Crystal record: LaTi2CoPd (I4mm)

LaTi2CoPd was derived from LaTi2Rh2 (I4/mmm) by replacing 50% of the Rh by Pd in an ordered pattern, then replacing Rh by Co.

Method
r2SCAN: meta-GGA DFT (our DFT code), gave the structure
HSE06: hybrid DFT (our DFT code), relaxed for itself
PBEsol: plane-wave DFT (our DFT code), relaxed for itself

Computing times, on virtual CPUs of a shared AMD EPYC server
Method | k-points | One run
r2SCAN (our DFT code) | 8×8×8 | 54 s on 1 CPU
PBEsol (our DFT code) | 8×8×8 | 48 s on 1 CPU
r2SCAN (our DFT code, second run) | 8×8×8 | 35 s on 1 CPU
MS-B86bl (VASP) | 8×8×8 | not given
HSE06 (our DFT code) | 7×7×7 | 57 s on 4 CPUs
RPA@r2SCAN (VASP) | n/a | not given
One run is the wall time to compute the 5-atom cell from scratch, at fixed geometry with those k-points, plus any analysis of its bands, orbitals and charges, which differs between methods. The RPA's time for a cell covers about twenty starts of its program, on the primitive cell and several k-meshes, which count as one run.

The properties listed below are for a state with no moment on Co. HSE06 tends to make a metal's bands too wide and its moments too large, so a GGA is often nearer to measurement. The density of states is a broadened average over interpolated bands, and can be 20% or more from the value at the Fermi level itself.

Structure
The crystal is tetragonal (I4mm). Its primitive cell in extended XYZ format, in Å:
5
Lattice="0 4.2789 0 -4.2789 0 0 -2.1395 2.1395 5.2281" pbc="T T T"
Ti -4.279 2.139 2.512
Ti -2.139 4.279 2.512
Pd -4.279 4.279 4.043
Co -2.139 2.139 1.4
La -2.139 2.139 5.218

Stability
At 0 K, r2SCAN finds no imaginary vibration at the zone centre. The RPA's numerical error is about 5 meV per atom in a crystal with a clear gap and 15 in one without, or at times three times that, so it doesn't resolve smaller differences. Its formation energies count from magnetic elements whose own energies can be 0.1 to 0.2 eV per atom off. In RPA@r2SCAN (VASP), at the r2SCAN geometry, this crystal's formation energy from the elements is −0.300 eV/atom.

Properties
Formation energy (eV/atom): r2SCAN gives −0.323, HSE06 gives −0.263, PBEsol gives −0.363
Volume per atom (Å³): r2SCAN gives 19.14, HSE06 gives 19.09, PBEsol gives 18.55
Bulk modulus (GPa): HSE06 gives 105, PBEsol gives 113
Density of states at E_F (states/eV per atom): r2SCAN gives 0.74, HSE06 gives 0.62, PBEsol gives 0.78
Shear modulus (GPa): PBEsol gives 32
Debye temperature from elasticity (K): PBEsol gives 269

It has no band gap in r2SCAN, and the states at the Fermi level are mainly Ti d and La d. It has none in HSE06 either.